Relaxed structures: BaAg6In6

One point defect at a time was put into BaAg6In6: Ba-on-In antisite (site 1 of 3); In vacancy (site 2 of 3); Ba-on-In antisite (site 3 of 3). The perfect cell has 26 atoms. Its lattice was held, and the atoms relaxed.

BaAg6In6 (C2/m), relaxed in r2SCAN:
{"group": "C2/m", "cell": {"a": 11.468, "b": 9.985, "c": 5.801, "beta": 120.39}, "sites": [["Ag", "4e", 0.25, 0.25, 0], ["Ag", "4f", 0.25, 0.25, 0.5], ["Ag", "4i", 0.2305, 0, 0.7302], ["Ba", "2a", 0, 0, 0], ["In", "4g", 0, 0.3518, 0], ["In", "4h", 0, 0.2053, 0.5], ["In", "4i", 0.1507, 0.5, 0.6506]]}

BaAg6In6 (C2/m), relaxed in PBEsol:
{"group": "C2/m", "cell": {"a": 11.319, "b": 9.888, "c": 5.718, "beta": 120.35}, "sites": [["Ag", "4e", 0.25, 0.25, 0], ["Ag", "4f", 0.25, 0.25, 0.5], ["Ag", "4i", 0.2314, 0, 0.7317], ["Ba", "2a", 0, 0, 0], ["In", "4g", 0, 0.3504, 0], ["In", "4h", 0, 0.2002, 0.5], ["In", "4i", 0.1518, 0.5, 0.652]]}

A neutral Ba-on-In antisite (site 1 of 3) in BaAg6In6 (C2/m), 26-atom cell, relaxed in r2SCAN:
26
Lattice="-2.9006 4.9462 4.9923 2.9006 -4.9462 4.9923 8.7019 4.9462 4.9923" pbc="T T T"
Ag 1.542 2.454 2.658
Ba 2.833 -1.641 4.992
In 3.086 1.658 4.992
Ag 5.813 2.75 4.992
Ag 0.059 2.762 4.992
In 5.766 0.002 6.486
In -0.003 4.994 6.958
In 5.828 4.973 7.038
Ag 1.542 2.454 7.327
Ag 4.391 2.533 7.503
Ag 7.23 2.462 7.458
Ag 4.33 7.409 7.519
Ag 7.174 7.398 7.718
In 8.729 0.027 7.939
In 2.898 0.048 8.019
In 2.865 4.948 8.491
In 8.692 4.961 8.492
Ba 5.843 0.05 9.985
Ag 3.048 2.176 9.985
Ag 8.483 2.176 9.985
In 5.784 3.447 9.985
In 5.656 6.346 9.985
Ba 5.782 9.753 9.985
In 8.692 4.961 11.478
Ag 7.174 7.398 12.251
Ag 4.391 2.533 12.466

A neutral Ba-on-In antisite (site 1 of 3) in BaAg6In6 (C2/m), 26-atom cell, relaxed in PBEsol:
26
Lattice="-2.8592 4.8841 4.9441 2.8592 -4.8841 4.9441 8.5776 4.8841 4.9441" pbc="T T T"
Ag 1.491 2.368 2.587
Ba 2.812 -1.46 4.944
In 3.001 1.762 4.944
Ag 0.034 2.641 4.944
Ag 5.749 2.698 4.944
In 5.721 -0.012 6.445
In 0.014 4.887 6.797
In 5.723 4.893 6.928
Ag 1.491 2.368 7.301
Ag 4.32 2.448 7.423
Ag 7.132 2.43 7.392
Ag 4.273 7.314 7.44
Ag 7.082 7.303 7.58
In 8.582 0.009 7.905
In 2.873 0.003 8.035
In 2.861 4.872 8.387
In 8.534 4.875 8.392
Ba 5.768 0.088 9.888
Ag 2.977 2.201 9.888
Ag 8.418 2.182 9.888
In 5.701 3.411 9.888
In 5.626 6.31 9.888
Ba 5.687 9.696 9.888
In 8.534 4.875 11.384
Ag 7.082 7.303 12.197
Ag 4.32 2.448 12.354

A neutral In vacancy (site 2 of 3) in BaAg6In6 (C2/m), 26-atom cell, relaxed in r2SCAN:
25
Lattice="-2.9006 4.9462 4.9923 2.9006 -4.9462 4.9923 8.7019 4.9462 4.9923" pbc="T T T"
Ba 0 0 0.135
In 2.795 -1.473 4.988
In 2.799 1.487 4.962
Ag 0.006 2.633 4.964
Ag 5.785 2.65 4.989
Ba 2.901 4.946 5.01
In 0 0 6.275
In 5.801 0 6.448
In 5.806 4.925 7.157
In -0.005 4.967 7.157
Ag 4.347 -2.423 7.458
Ag -1.43 2.448 7.49
Ag 4.332 2.437 7.456
Ag 7.256 2.423 7.458
Ag 1.434 2.458 7.505
Ag 4.367 7.434 7.505
In 2.875 0.004 7.976
In 8.728 -0.004 7.976
In 2.901 4.946 8.498
Ag 2.917 2.297 9.981
Ag 8.696 2.313 9.956
In 5.903 3.459 9.955
In 5.907 6.419 9.98
Ag 4.37 2.509 12.449
Ag 10.132 2.499 12.482

A neutral In vacancy (site 2 of 3) in BaAg6In6 (C2/m), 26-atom cell, relaxed in PBEsol:
25
Lattice="-2.8592 4.8841 4.9441 2.8592 -4.8841 4.9441 8.5776 4.8841 4.9441" pbc="T T T"
Ba 0 0 0.107
In 2.786 -1.467 4.936
In 2.788 1.478 4.912
Ag 0.002 2.611 4.924
Ag 5.71 2.609 4.944
Ba 2.859 4.884 4.969
In 0 0 6.21
In 5.718 0 6.412
In -0.024 4.898 7.03
In 5.742 4.87 7.03
Ag 1.418 -2.416 7.416
Ag 4.28 -2.404 7.396
Ag 1.414 2.422 7.425
Ag 4.273 2.416 7.392
Ag 7.156 2.404 7.396
In 2.841 0.005 7.946
In 8.595 -0.005 7.946
In 2.859 4.884 8.411
Ag 2.868 2.275 9.888
Ag 8.575 2.273 9.868
In 5.789 3.406 9.856
In 5.792 6.351 9.881
Ag 4.304 2.468 12.336
Ag 7.164 2.462 12.369
Ag 7.16 7.3 12.36

A neutral Ba-on-In antisite (site 3 of 3) in BaAg6In6 (C2/m), 26-atom cell, relaxed in r2SCAN:
26
Lattice="-2.9006 4.9462 4.9923 2.9006 -4.9462 4.9923 8.7019 4.9462 4.9923" pbc="T T T"
Ag 0 2.354 4.906
In 2.915 -1.476 4.99
In 2.887 1.476 4.99
Ag 5.847 2.715 5.025
Ba 3.023 4.93 4.988
In 5.821 0.086 6.502
Ba 0 4.946 6.779
In 5.801 4.946 7.087
Ag 1.501 -2.478 7.42
Ag 4.301 2.478 7.42
Ag 4.375 -2.258 7.487
Ag 7.281 -2.322 7.546
Ag 1.426 2.258 7.487
Ag 10.123 2.322 7.546
Ag 7.223 2.442 7.53
Ag 4.38 7.45 7.53
In 8.702 0 7.962
In 2.901 0 8.109
In 8.606 4.812 8.507
In 2.997 5.08 8.507
Ag 2.9 2.592 9.898
Ba 11.481 0.016 9.981
Ag 8.656 2.231 10.017
In 5.777 3.455 9.993
In 5.825 6.437 9.993
In 8.683 4.86 11.494

A neutral Ba-on-In antisite (site 3 of 3) in BaAg6In6 (C2/m), 26-atom cell, relaxed in PBEsol:
26
Lattice="-2.8592 4.8841 4.9441 2.8592 -4.8841 4.9441 8.5776 4.8841 4.9441" pbc="T T T"
In 2.862 -1.466 4.932
In 2.857 1.466 4.932
Ag -0.002 2.341 4.868
Ba 2.95 4.871 4.948
Ag 5.757 2.667 4.969
In 5.735 0.082 6.453
Ba 0 4.884 6.713
In 5.718 4.884 6.955
Ag 1.469 -2.449 7.36
Ag 4.301 -2.248 7.409
Ag 1.418 2.248 7.409
Ag 4.249 2.449 7.36
Ag 7.128 2.419 7.448
Ag 4.309 7.35 7.448
Ag 7.17 -2.291 7.458
In 8.578 0 7.955
In 2.859 0 8.057
In 8.493 4.771 8.413
In 2.944 4.998 8.413
Ag 2.861 2.543 9.812
Ba 11.346 0.013 9.892
Ag 8.539 2.217 9.913
In 5.706 3.405 9.896
In 5.731 6.363 9.896
In 8.561 4.802 11.397
Ag 7.126 7.175 12.402
